Relaxed structures: HgZn2S3

In HgZn2S3, every Zn atom was replaced by Be, Mg or Cd. Each began in the structure of HgZn2S3, and the atoms and the lattice relaxed within its symmetry.

HgBe2S3 (P3m1), relaxed in LDA (ABINIT):
{"group": "P3m1", "cell": {"a": 3.571, "c": 9.165}, "sites": [["Be", "1b", "1/3", "2/3", 0.3516], ["Be", "1c", "2/3", "1/3", 0.6477], ["Hg", "1a", 0, 0, 0.9807], ["S", "1a", 0, 0, 0.7169], ["S", "1b", "1/3", "2/3", 0.13], ["S", "1c", "2/3", "1/3", 0.4231]]}

HgMg2S3 (P3m1), relaxed in PBEsol (VASP):
{"group": "P3m1", "cell": {"a": 4.064, "c": 9.857}, "sites": [["Hg", "1a", 0, 0, 0.9967], ["Mg", "1b", "1/3", "2/3", 0.34], ["Mg", "1c", "2/3", "1/3", 0.6655], ["S", "1a", 0, 0, 0.7392], ["S", "1b", "1/3", "2/3", 0.0919], ["S", "1c", "2/3", "1/3", 0.4167]]}

HgCd2S3 (P3m1), held on the lattice of HgZn2S3, relaxed in PBEsol (VASP):
{"group": "P3m1", "cell": {"a": 3.893, "c": 9.678}, "sites": [["Cd", "1b", "1/3", "2/3", 0.334], ["Cd", "1c", "2/3", "1/3", 0.6648], ["Hg", "1a", 0, 0, 0.9968], ["S", "1a", 0, 0, 0.7488], ["S", "1b", "1/3", "2/3", 0.0876], ["S", "1c", "2/3", "1/3", 0.4181]]}

HgCd2S3 (P3m1), held on the lattice of HgZn2S3, relaxed in LDA (ABINIT):
{"group": "P3m1", "cell": {"a": 3.842, "c": 9.565}, "sites": [["Cd", "1b", "1/3", "2/3", 0.3339], ["Cd", "1c", "2/3", "1/3", 0.6646], ["Hg", "1a", 0, 0, 0.9965], ["S", "1a", 0, 0, 0.7488], ["S", "1b", "1/3", "2/3", 0.088], ["S", "1c", "2/3", "1/3", 0.4182]]}
